Relaxed structures: HfTiGe4

In HfTiGe4, one Ti atom in 6 was replaced by Zr or Ta. All runs used one cell of 36 atoms, in which the atoms and the lattice relaxed.

HfTiGe4 (C2/m), relaxed in r2SCAN:
{"group": "C2/m", "cell": {"a": 9.621, "b": 3.167, "c": 7.184, "beta": 111.87}, "sites": [["Ge", "4i", 0.1641, 0.5, 0.3407], ["Ge", "4i", 0.1646, 0.5, 0.8227], ["Hf", "2a", 0, 0, 0], ["Ti", "2c", 0, 0, 0.5]]}

Zr substituting for Ti in HfTiGe4 (C2/m), 1 in 6, relaxed in r2SCAN:
{"group": "C2/m", "cell": {"a": 14.033, "b": 9.565, "c": 9.668, "beta": 107.98}, "sites": [["Ge", "4i", 0.0778, 0, 0.7535], ["Ge", "4i", 0.078, 0.5, 0.2505], ["Ge", "4i", 0.1642, 0.5, 0.9896], ["Ge", "4i", 0.1649, 0, 0.4916], ["Ge", "8j", 0.0811, 0.1728, 0.2381], ["Ge", "8j", 0.0819, 0.3226, 0.7444], ["Ge", "8j", 0.1599, 0.1723, 0.0011], ["Ge", "8j", 0.1629, 0.3204, 0.4997], ["Hf", "4i", 0.2485, 0.5, 0.7484], ["Hf", "8j", 0.2495, 0.341, 0.2485], ["Ti", "2a", 0, 0, 0], ["Ti", "4g", 0, 0.3439, 0], ["Ti", "4h", 0, 0.1531, 0.5], ["Zr", "2d", 0, 0.5, 0.5]]}

Zr substituting for Ti in HfTiGe4 (C2/m), 1 in 6, relaxed in PBEsol:
{"group": "C2/m", "cell": {"a": 13.946, "b": 9.484, "c": 9.615, "beta": 108.05}, "sites": [["Ge", "4i", 0.0779, 0.5, 0.2493], ["Ge", "4i", 0.0779, 0, 0.7519], ["Ge", "4i", 0.1637, 0.5, 0.9899], ["Ge", "4i", 0.1646, 0, 0.4919], ["Ge", "8j", 0.0811, 0.1716, 0.2382], ["Ge", "8j", 0.0816, 0.3235, 0.7443], ["Ge", "8j", 0.1606, 0.1713, 0.0003], ["Ge", "8j", 0.1627, 0.3217, 0.4987], ["Hf", "4i", 0.2484, 0.5, 0.7483], ["Hf", "8j", 0.2494, 0.3403, 0.2487], ["Ti", "2a", 0, 0, 0], ["Ti", "4g", 0, 0.3423, 0], ["Ti", "4h", 0, 0.1542, 0.5], ["Zr", "2d", 0, 0.5, 0.5]]}

Ta substituting for Ti in HfTiGe4 (C2/m), 1 in 6, relaxed in r2SCAN:
{"group": "C2/m", "cell": {"a": 13.982, "b": 9.541, "c": 9.607, "beta": 107.81}, "sites": [["Ge", "4i", 0.0777, 0.5, 0.2536], ["Ge", "4i", 0.0786, 0, 0.7555], ["Ge", "4i", 0.1642, 0.5, 0.9895], ["Ge", "4i", 0.1654, 0, 0.4898], ["Ge", "8j", 0.0806, 0.1719, 0.239], ["Ge", "8j", 0.0807, 0.3262, 0.7394], ["Ge", "8j", 0.1594, 0.3264, 0.4995], ["Ge", "8j", 0.1607, 0.1714, 0.0012], ["Hf", "4i", 0.2488, 0.5, 0.7485], ["Hf", "8j", 0.2496, 0.3394, 0.2501], ["Ta", "2d", 0, 0.5, 0.5], ["Ti", "2a", 0, 0, 0], ["Ti", "4g", 0, 0.3438, 0], ["Ti", "4h", 0, 0.1533, 0.5]]}

Ta substituting for Ti in HfTiGe4 (C2/m), 1 in 6, relaxed in PBEsol:
{"group": "C2/m", "cell": {"a": 13.906, "b": 9.461, "c": 9.556, "beta": 107.89}, "sites": [["Ge", "4i", 0.0778, 0.5, 0.2523], ["Ge", "4i", 0.0787, 0, 0.7539], ["Ge", "4i", 0.1639, 0.5, 0.99], ["Ge", "4i", 0.1652, 0, 0.4903], ["Ge", "8j", 0.0805, 0.1713, 0.2391], ["Ge", "8j", 0.0807, 0.3266, 0.74], ["Ge", "8j", 0.1597, 0.3265, 0.4987], ["Ge", "8j", 0.1608, 0.1709, 0.0003], ["Hf", "4i", 0.2488, 0.5, 0.7485], ["Hf", "8j", 0.2496, 0.339, 0.25], ["Ta", "2d", 0, 0.5, 0.5], ["Ti", "2a", 0, 0, 0], ["Ti", "4g", 0, 0.343, 0], ["Ti", "4h", 0, 0.1541, 0.5]]}
